Relaxed structures: BiVO4

The amount of Li in BiVO4 was varied, by putting it in place of one V atom in cells of 48 and 24 atoms. In each cell the atoms and the lattice relaxed.

Li substituting for V in BiVO4 (I41/amd), 12.5% Li, spin-polarized, relaxed in HSE06:
48
Lattice="-0.0278 -7.2156 -6.4001 7.3599 -0.0871 6.5296 -7.2533 -0.0373 6.4112" pbc="T T T"
Bi 0.072 -7.188 -6.246
O 0.041 -5.8 -4.561
Li 0.052 -7.153 -3.172
Bi -3.662 -7.238 -1.62
O 1.239 -7.213 -1.635
V -0.124 -3.807 -1.611
O 3.656 -4.905 -0.964
O 0.007 -2.48 -0.56
O -0.353 -5.086 -0.492
Bi -0.2 -7.191 -0.18
O -4.703 -7.211 0.436
O -2.517 -3.565 1.114
O 2.278 -3.631 1.118
Bi 0.061 -3.267 1.617
O 0.264 -6.545 1.712
O 0.195 -1.23 1.861
O -3.57 -5.948 2.703
O 3.911 -5.973 2.792
O -3.471 -1.306 2.77
O 3.514 -1.317 2.779
Bi -3.602 -3.623 3.228
Bi 3.732 -3.69 3.307
O 5.959 -3.757 3.735
O -1.416 -3.393 3.811
O 1.198 -3.405 3.814
O -6.025 -4.042 3.887
O 1.628 -7.19 4.269
O -1.44 -0.082 4.579
V -0.094 -3.377 4.883
Bi 3.397 -0.105 5.005
O 3.669 -5.021 5.412
O 3.584 -2.397 5.444
O -3.709 -2.315 5.368
O -0.09 -4.731 5.85
O -0.063 -2.121 6.154
V 3.57 -3.718 6.531
V -3.652 -3.618 6.472
O 2.646 -0.141 7.103
O 5.232 -0.141 7.051
O -2.06 -0.236 7.214
O 2.227 -3.772 7.553
O -2.338 -3.592 7.601
Bi -0.032 -3.859 8.077
V -3.492 -0.078 8.111
V 3.959 -0.107 8.149
O 0.552 -1.924 8.949
V 0.371 -0.375 9.56
O -0.986 -0.255 10.425

Li substituting for V in BiVO4 (I41/amd), 12.5% Li, spin-polarized, relaxed in PBEsol:
48
Lattice="-0.0152 -7.2255 -6.3964 7.2212 -0.0618 6.4834 -7.1692 -0.0402 6.4247" pbc="T T T"
Bi 0.02 -7.189 -6.275
O 0.027 -5.841 -4.568
Li -0.07 -7.162 -3.184
O 1.236 -7.209 -1.789
O -1.395 -7.238 -1.734
V -0.029 -3.767 -1.616
O -3.629 -4.971 -1.1
O 3.644 -4.941 -1.043
O 0.027 -2.408 -0.595
O -0.121 -5.019 -0.434
Bi -0.017 -7.173 -0.132
O -4.699 -7.259 0.421
O 2.284 -3.658 1.107
O -2.328 -3.616 1.083
Bi 0.006 -3.306 1.619
O 0.114 -6.376 1.846
O 0.077 -1.238 1.849
O -3.562 -5.991 2.725
O 3.671 -5.998 2.74
O -3.535 -1.344 2.712
O 3.444 -1.363 2.771
Bi -3.598 -3.675 3.23
Bi 3.597 -3.668 3.261
O 5.884 -3.808 3.743
O -5.851 -3.946 3.786
O -1.318 -3.356 3.789
O 1.296 -3.43 3.784
O 1.425 -7.165 4.346
Bi -3.582 -0.037 4.755
V -0.009 -3.377 4.885
Bi 3.439 -0.071 4.862
O -3.65 -2.339 5.331
O 3.586 -2.391 5.386
O -0.045 -4.764 5.83
O 0.037 -2.145 6.178
V -3.572 -3.647 6.443
V 3.579 -3.71 6.481
O 4.947 -0.095 6.939
O 2.313 -0.14 7.002
O -2.041 -0.271 7.224
O 2.266 -3.722 7.594
O -2.26 -3.604 7.567
Bi -0.002 -3.854 8.072
V -3.486 -0.116 8.08
V 3.662 -0.106 8.059
O 0.337 -1.79 8.957
V 0.145 -0.271 9.628
O -1.237 -0.156 10.556

Li substituting for V in BiVO4 (I41/amd), 12.5% Li, spin-polarized, relaxed in r2SCAN:
48
Lattice="-0.0093 -7.2194 -6.4274 7.2515 -0.0772 6.5256 -7.1864 -0.0312 6.4522" pbc="T T T"
Bi 0.044 -7.189 -6.274
O 0.03 -5.824 -4.572
Li -0.027 -7.165 -3.194
O 1.24 -7.202 -1.755
V -0.056 -3.785 -1.621
O -3.626 -4.957 -1.103
O 3.648 -4.929 -1.02
O 0.031 -2.441 -0.581
O -0.221 -5.051 -0.46
Bi -0.068 -7.177 -0.151
O -4.677 -7.23 0.435
O 2.279 -3.656 1.117
O -2.375 -3.569 1.09
Bi 0.007 -3.297 1.627
O 0.18 -6.429 1.804
O 0.113 -1.243 1.87
O -3.535 -5.961 2.718
O -3.526 -1.319 2.747
O 3.75 -5.98 2.754
O 3.448 -1.35 2.78
Bi -3.618 -3.654 3.249
Bi 3.613 -3.665 3.288
O 5.905 -3.78 3.75
O -1.347 -3.352 3.829
O 1.275 -3.435 3.817
O -5.881 -3.988 3.855
O 1.507 -7.14 4.335
O -1.4 -0.05 4.646
Bi -3.598 -0.029 4.787
V -0.029 -3.374 4.91
Bi 3.409 -0.085 4.94
O 3.56 -2.396 5.43
O -3.685 -2.318 5.368
O -0.066 -4.745 5.876
O 0.026 -2.129 6.199
V 3.57 -3.715 6.529
V -3.595 -3.626 6.483
O 2.416 -0.137 7.044
O 5.034 -0.122 7.013
O -2.032 -0.275 7.244
O 2.249 -3.754 7.627
O -2.276 -3.575 7.605
Bi -0.019 -3.852 8.114
V -3.472 -0.098 8.128
V 3.744 -0.105 8.12
O 0.46 -1.839 8.987
V 0.233 -0.308 9.643
O -1.152 -0.213 10.531

Li substituting for V in BiVO4 (I41/amd), 12.5% Li, spin-polarized, relaxed in r2SCAN+D3(BJ):
48
Lattice="-0.0044 -7.1819 -6.4182 7.2029 -0.0732 6.5068 -7.1485 -0.028 6.4451" pbc="T T T"
Bi 0.046 -7.151 -6.267
O 0.015 -5.793 -4.559
Li -0.04 -7.127 -3.19
O 1.233 -7.159 -1.775
V -0.05 -3.756 -1.615
O -3.588 -4.939 -1.105
O 3.643 -4.91 -1.029
O 0.048 -2.412 -0.582
O -0.222 -5.016 -0.451
Bi -0.035 -7.135 -0.142
O -4.647 -7.182 0.428
O 2.262 -3.658 1.11
O -2.349 -3.545 1.088
Bi 0 -3.291 1.634
O 0.161 -6.356 1.815
O 0.106 -1.237 1.872
O -3.499 -5.929 2.712
O 3.731 -5.946 2.73
O -3.524 -1.317 2.734
O 3.413 -1.35 2.769
Bi -3.602 -3.636 3.241
Bi 3.584 -3.648 3.273
O 5.866 -3.738 3.739
O -5.844 -3.972 3.846
O 1.271 -3.432 3.809
O -1.342 -3.318 3.822
O 1.493 -7.066 4.326
O -1.382 -0.055 4.647
Bi -3.57 -0.029 4.778
V -0.03 -3.357 4.906
Bi 3.398 -0.08 4.906
O 3.531 -2.379 5.414
O -3.684 -2.3 5.355
O -0.084 -4.731 5.861
O 0.044 -2.122 6.203
V 3.55 -3.695 6.508
V -3.578 -3.606 6.468
O 2.355 -0.126 7.016
O 4.976 -0.134 6.978
O -2.011 -0.295 7.235
O 2.233 -3.742 7.608
O -2.263 -3.537 7.588
Bi -0.024 -3.815 8.105
V -3.451 -0.101 8.108
V 3.692 -0.104 8.088
O 0.465 -1.805 8.975
V 0.216 -0.28 9.633
O -1.17 -0.204 10.524

Li substituting for V in BiVO4 (I41/amd), 25% Li, relaxed in PBEsol:
24
Lattice="-0.0774 0.0767 6.624 -7.1232 0.0407 0.0855 0.0407 -7.1232 -0.0847" pbc="T T T"
V -3.52 -3.5 0.016
Bi -0.116 -0.097 0.015
O -4.505 -7.014 0.476
O -2.131 -3.588 0.992
O -4.768 -3.586 1.2
O -2.009 -0.138 1.489
Bi -7.032 -3.775 1.634
O -6.939 -1.738 1.556
V -3.522 -7.061 1.897
O -6.857 -5.789 1.854
O -3.685 -5.696 2.962
O -3.978 -1.16 3.131
Bi -3.595 -3.498 3.328
Li -0.097 -0.001 3.326
O -1.256 -3.882 3.524
O -5.793 -3.588 3.694
V -0.034 -3.467 4.674
O -5.886 -6.761 4.801
Bi -3.872 -6.936 5.021
O -1.835 -6.843 5.1
O -0.235 -1.913 5.167
O -3.684 -4.673 5.456
O -3.684 -2.036 5.663
O -7.11 -4.409 6.179

Li substituting for V in BiVO4 (I41/amd), 25% Li, relaxed in r2SCAN:
24
Lattice="-0.1038 0.1055 6.6532 -7.1245 0.0404 0.1144 0.0403 -7.1236 -0.1161" pbc="T T T"
V -3.521 -3.501 0.014
Bi -0.152 -0.131 0.016
O -4.472 -6.974 0.476
O -2.111 -3.615 0.949
O -4.753 -3.604 1.218
Bi -7.023 -3.799 1.641
O -6.947 -1.8 1.564
O -1.994 -0.165 1.578
V -3.517 -7.038 1.912
O -6.862 -5.773 1.883
O -3.679 -5.667 2.977
O -4.033 -1.112 3.17
Bi -3.611 -3.486 3.34
Li -0.118 -0.002 3.342
O -1.236 -3.905 3.512
O -5.792 -3.557 3.705
O -5.896 -6.733 4.798
V -7.162 -3.392 4.77
Bi -3.924 -6.896 5.041
O -1.924 -6.823 5.117
O -0.285 -1.867 5.105
O -3.726 -4.627 5.463
O -3.74 -1.985 5.734
O -7.101 -4.347 6.205

Li substituting for V in BiVO4 (I41/amd), 25% Li, relaxed in r2SCAN+D3(BJ):
24
Lattice="-0.0908 0.0917 6.6297 -7.0702 0.0645 0.1004 0.0644 -7.0681 -0.1015" pbc="T T T"
V -3.472 -3.449 0.015
Bi -0.12 -0.1 0.016
O -4.467 -6.905 0.443
O -2.079 -3.56 0.977
O -4.71 -3.532 1.206
O -2.013 -0.153 1.498
O -6.89 -1.739 1.611
Bi -6.949 -3.739 1.667
V -3.499 -6.962 1.872
O -6.785 -5.713 1.909
O -3.631 -5.595 2.938
O -4.02 -1.089 3.124
Bi -3.533 -3.422 3.33
Li -0.14 -0.048 3.328
O -1.202 -3.905 3.537
O -5.71 -3.526 3.719
O -5.824 -6.666 4.749
V -7.074 -3.388 4.787
Bi -3.851 -6.834 4.994
O -1.85 -6.78 5.05
O -0.256 -1.899 5.158
O -3.647 -4.594 5.451
O -3.67 -1.964 5.685
O -7.021 -4.354 6.217
